Relaxed structures: PdCu3

The amount of Au in PdCu3 was varied, by putting it in place of one Cu atom in cells of 36, 16 and 8 atoms. In each cell the atoms and the lattice relaxed.

Au substituting for Cu in PdCu3 (Pm-3m), 3.7% Au, relaxed in r2SCAN (our DFT code):
36
Lattice="3.6274 0.0094 7.4257 -7.2751 3.6985 0.0148 -0.0231 -7.428 3.7149" pbc="T T T"
Cu -0.003 -1.846 1.839
Cu -3.655 -1.85 1.875
Cu -1.836 -0.054 1.861
Cu -5.452 0.008 1.853
Cu -3.614 1.846 1.86
Cu -1.849 -5.573 3.657
Pd -3.663 -3.724 3.72
Pd -0.009 -3.65 3.662
Cu -5.462 -1.861 3.674
Cu -1.857 -1.863 3.727
Pd -3.649 -0.007 3.723
Cu -5.441 1.848 3.72
Pd -0.014 -0.062 3.77
Cu -1.835 1.847 3.773
Au -0.023 -5.57 5.573
Cu -5.461 -3.781 5.585
Cu -1.86 -3.662 5.577
Cu 1.814 -3.659 5.571
Cu -3.684 -1.861 5.586
Cu -0.019 -1.867 5.593
Cu -1.846 -0.022 5.594
Cu 1.814 -0.014 5.568
Cu -3.642 1.836 5.572
Pd -3.657 -3.719 7.441
Cu 1.803 -1.852 7.429
Cu -1.853 -1.844 7.448
Pd -3.664 -0.001 7.445
Pd -0.006 -0.004 7.428
Cu -1.817 1.838 7.425
Pd -3.641 3.658 7.385
Cu 1.804 -5.568 7.49
Pd -0.029 -3.663 7.488
Cu -0.036 -5.578 9.295
Cu -1.847 -3.717 9.294
Cu 1.791 -3.69 9.29
Cu -3.657 -1.855 9.293

Au substituting for Cu in PdCu3 (Pm-3m), 3.7% Au, relaxed in PBEsol (our DFT code):
36
Lattice="3.6179 0.0077 7.3819 -7.2522 3.6798 0.0119 -0.0177 -7.3826 3.692" pbc="T T T"
Cu -0.001 -1.834 1.828
Cu -5.433 0.011 1.84
Cu -1.829 -0.049 1.849
Cu -3.602 1.837 1.848
Cu -3.641 -1.837 1.862
Cu -1.838 -5.537 3.639
Pd -0.006 -3.63 3.642
Pd -3.647 -3.699 3.695
Cu -5.442 -1.847 3.653
Cu -1.847 -1.85 3.703
Pd -0.011 -0.06 3.745
Pd -3.635 -0.005 3.699
Cu -5.423 1.84 3.696
Cu -1.828 1.837 3.746
Au -0.017 -5.536 5.539
Cu -5.438 -3.75 5.548
Cu -1.849 -3.643 5.542
Cu 1.811 -3.641 5.538
Cu 1.81 -0.015 5.535
Cu -3.628 1.827 5.537
Cu -0.016 -1.856 5.558
Cu -3.668 -1.848 5.551
Cu -1.836 -0.021 5.558
Pd -3.628 3.641 7.34
Cu 1.803 -5.535 7.44
Pd -3.64 -3.694 7.395
Pd -0.023 -3.643 7.44
Cu -1.842 -1.832 7.401
Cu 1.8 -1.841 7.384
Pd -3.648 0.001 7.398
Pd -0.004 -0.003 7.382
Cu -1.81 1.83 7.379
Cu -0.028 -5.543 9.237
Cu -1.835 -3.693 9.236
Cu 1.791 -3.668 9.233
Cu -3.641 -1.842 9.236

Au substituting for Cu in PdCu3 (Pm-3m), 3.7% Au, relaxed in r2SCAN+SOC (our DFT code):
36
Lattice="3.625 0.0097 7.425 -7.2712 3.697 0.0153 -0.0247 -7.4276 3.715" pbc="T T T"
Cu -0.003 -1.847 1.84
Cu -3.654 -1.851 1.875
Cu -1.834 -0.052 1.862
Cu -5.45 0.006 1.854
Cu -3.614 1.846 1.861
Cu -1.849 -5.573 3.66
Pd -3.662 -3.724 3.721
Pd -0.01 -3.652 3.663
Cu -5.461 -1.862 3.677
Cu -1.856 -1.863 3.727
Pd -3.647 -0.008 3.724
Cu -5.439 1.847 3.721
Pd -0.014 -0.061 3.768
Cu -1.833 1.846 3.771
Au -0.024 -5.57 5.573
Cu -5.461 -3.779 5.585
Cu -1.859 -3.665 5.577
Cu 1.811 -3.661 5.57
Cu -3.68 -1.862 5.586
Cu -0.02 -1.866 5.592
Cu -1.845 -0.022 5.593
Cu 1.813 -0.014 5.567
Cu -3.641 1.835 5.572
Pd -3.657 -3.72 7.441
Cu 1.801 -1.852 7.428
Cu -1.852 -1.845 7.448
Pd -3.663 -0.002 7.444
Pd -0.007 -0.004 7.428
Cu -1.817 1.838 7.424
Pd -3.64 3.659 7.386
Cu 1.8 -5.568 7.486
Pd -0.03 -3.665 7.486
Cu -0.037 -5.578 9.295
Cu -1.847 -3.717 9.294
Cu 1.789 -3.69 9.289
Cu -3.657 -1.856 9.292

Au substituting for Cu in PdCu3 (Pm-3m), 3.7% Au, relaxed in HSE06 (our DFT code):
36
Lattice="3.6357 0.0138 7.5331 -7.2893 3.7461 0.0159 -0.029 -7.534 3.7672" pbc="T T T"
Cu -3.666 -1.882 1.899
Cu -0.005 -1.876 1.871
Cu -5.466 0.003 1.882
Cu -1.838 -0.047 1.889
Cu -3.625 1.871 1.888
Cu -1.856 -5.655 3.719
Pd -0.012 -3.71 3.721
Cu -5.478 -1.893 3.736
Pd -3.674 -3.779 3.772
Cu -1.859 -1.89 3.779
Pd -0.014 -0.054 3.818
Pd -3.657 -0.009 3.777
Cu -5.455 1.871 3.776
Cu -1.836 1.874 3.818
Cu 1.818 -0.012 5.649
Au -0.027 -5.649 5.653
Cu -5.479 -3.828 5.665
Cu -1.865 -3.724 5.656
Cu 1.813 -3.718 5.65
Cu -3.69 -1.89 5.667
Cu -0.02 -1.888 5.668
Cu -1.849 -0.022 5.672
Cu -3.649 1.864 5.656
Pd -3.67 -3.773 7.55
Cu 1.805 -1.875 7.536
Pd -0.008 -0.003 7.536
Cu -1.821 1.867 7.533
Pd -3.648 3.715 7.5
Cu 1.802 -5.644 7.587
Pd -0.03 -3.72 7.588
Cu -1.857 -1.872 7.555
Pd -3.671 -0.001 7.552
Cu -0.038 -5.656 9.429
Cu -1.854 -3.769 9.428
Cu 1.793 -3.739 9.423
Cu -3.67 -1.883 9.426

Au substituting for Cu in PdCu3 (Pm-3m), 3.7% Au, relaxed in HSEsol (our DFT code):
36
Lattice="3.5752 0.0141 7.4451 -7.1717 3.6994 0.0178 -0.0327 -7.4463 3.7247" pbc="T T T"
Cu -0.006 -1.854 1.849
Cu -3.609 -1.862 1.878
Cu -1.81 -0.051 1.868
Cu -5.378 0.002 1.862
Cu -3.562 1.847 1.867
Cu -1.83 -5.589 3.674
Pd -3.619 -3.738 3.731
Pd -0.013 -3.667 3.678
Cu -5.393 -1.873 3.693
Cu -1.833 -1.87 3.737
Pd -3.6 -0.011 3.735
Cu -5.367 1.848 3.733
Pd -0.016 -0.055 3.775
Cu -1.808 1.851 3.777
Au -0.031 -5.584 5.589
Cu -5.394 -3.79 5.603
Cu -1.839 -3.679 5.592
Cu 1.781 -3.671 5.585
Cu -3.638 -1.869 5.603
Cu -0.023 -1.867 5.603
Cu -1.823 -0.024 5.609
Cu 1.787 -0.012 5.583
Cu -3.592 1.84 5.592
Cu 1.773 -1.854 7.449
Pd -0.009 -0.004 7.448
Cu -1.794 1.843 7.447
Pd -3.591 3.669 7.414
Cu 1.768 -5.579 7.503
Pd -3.615 -3.731 7.464
Pd -0.034 -3.678 7.501
Cu -1.831 -1.851 7.469
Pd -3.616 -0.004 7.467
Cu -0.045 -5.591 9.321
Cu -1.829 -3.727 9.32
Cu 1.759 -3.696 9.315
Cu -3.614 -1.863 9.32

Au substituting for Cu in PdCu3 (Pm-3m), 8.33% Au, relaxed in r2SCAN (our DFT code):
{"group": "I4/mmm", "cell": {"a": 7.53, "c": 7.214}, "sites": [["Au", "2a", 0, 0, 0], ["Cu", "2b", 0, 0, 0.5], ["Cu", "4c", 0, 0.5, 0], ["Cu", "16n", 0, 0.2566, 0.2495], ["Pd", "8h", 0.2432, 0.2432, 0.5]]}

Au substituting for Cu in PdCu3 (Pm-3m), 8.33% Au, relaxed in PBEsol (our DFT code):
{"group": "I4/mmm", "cell": {"a": 7.482, "c": 7.187}, "sites": [["Au", "2a", 0, 0, 0], ["Cu", "2b", 0, 0, 0.5], ["Cu", "4c", 0, 0.5, 0], ["Cu", "16n", 0, 0.256, 0.2497], ["Pd", "8h", 0.2436, 0.2436, 0.5]]}

Au substituting for Cu in PdCu3 (Pm-3m), 8.33% Au, relaxed in r2SCAN+SOC (our DFT code):
{"group": "I4/mmm", "cell": {"a": 7.528, "c": 7.21}, "sites": [["Au", "2a", 0, 0, 0], ["Cu", "2b", 0, 0, 0.5], ["Cu", "4c", 0, 0.5, 0], ["Cu", "16n", 0, 0.2563, 0.2495], ["Pd", "8h", 0.2434, 0.2434, 0.5]]}

Au substituting for Cu in PdCu3 (Pm-3m), 8.33% Au, relaxed in HSE06 (our DFT code):
{"group": "I4/mmm", "cell": {"a": 7.575, "c": 7.342}, "sites": [["Au", "2a", 0, 0, 0], ["Cu", "2b", 0, 0, 0.5], ["Cu", "4c", 0, 0.5, 0], ["Cu", "16n", 0, 0.255, 0.2496], ["Pd", "8h", 0.2438, 0.2438, 0.5]]}

Au substituting for Cu in PdCu3 (Pm-3m), 8.33% Au, relaxed in HSEsol (our DFT code):
{"group": "I4/mmm", "cell": {"a": 7.492, "c": 7.216}, "sites": [["Au", "2a", 0, 0, 0], ["Cu", "2b", 0, 0, 0.5], ["Cu", "4c", 0, 0.5, 0], ["Cu", "16n", 0, 0.2553, 0.2496], ["Pd", "8h", 0.2438, 0.2438, 0.5]]}

Au substituting for Cu in PdCu3 (Pm-3m), 16.7% Au, relaxed in r2SCAN (our DFT code):
{"group": "I4/mmm", "cell": {"a": 5.463, "c": 7.081}, "sites": [["Au", "2b", 0, 0, 0.5], ["Cu", "2a", 0, 0, 0], ["Cu", "8f", 0.25, 0.25, 0.25], ["Pd", "4c", 0, 0.5, 0]]}

Au substituting for Cu in PdCu3 (Pm-3m), 16.7% Au, relaxed in PBEsol (our DFT code):
{"group": "I4/mmm", "cell": {"a": 5.417, "c": 7.073}, "sites": [["Au", "2b", 0, 0, 0.5], ["Cu", "2a", 0, 0, 0], ["Cu", "8f", 0.25, 0.25, 0.25], ["Pd", "4c", 0, 0.5, 0]]}

Au substituting for Cu in PdCu3 (Pm-3m), 16.7% Au, relaxed in WC (GPAW):
{"group": "I4/mmm", "cell": {"a": 5.452, "c": 7.098}, "sites": [["Au", "2b", 0, 0, 0.5], ["Cu", "2a", 0, 0, 0], ["Cu", "8f", 0.25, 0.25, 0.25], ["Pd", "4c", 0, 0.5, 0]]}

Au substituting for Cu in PdCu3 (Pm-3m), 16.7% Au, relaxed in r2SCAN+SOC (our DFT code):
{"group": "I4/mmm", "cell": {"a": 5.457, "c": 7.08}, "sites": [["Au", "2b", 0, 0, 0.5], ["Cu", "2a", 0, 0, 0], ["Cu", "8f", 0.25, 0.25, 0.25], ["Pd", "4c", 0, 0.5, 0]]}

Au substituting for Cu in PdCu3 (Pm-3m), 16.7% Au, relaxed in HSE06 (our DFT code):
{"group": "I4/mmm", "cell": {"a": 5.497, "c": 7.176}, "sites": [["Au", "2b", 0, 0, 0.5], ["Cu", "2a", 0, 0, 0], ["Cu", "8f", 0.25, 0.25, 0.25], ["Pd", "4c", 0, 0.5, 0]]}

Au substituting for Cu in PdCu3 (Pm-3m), 16.7% Au, relaxed in HSEsol (our DFT code):
{"group": "I4/mmm", "cell": {"a": 5.441, "c": 7.048}, "sites": [["Au", "2b", 0, 0, 0.5], ["Cu", "2a", 0, 0, 0], ["Cu", "8f", 0.25, 0.25, 0.25], ["Pd", "4c", 0, 0.5, 0]]}
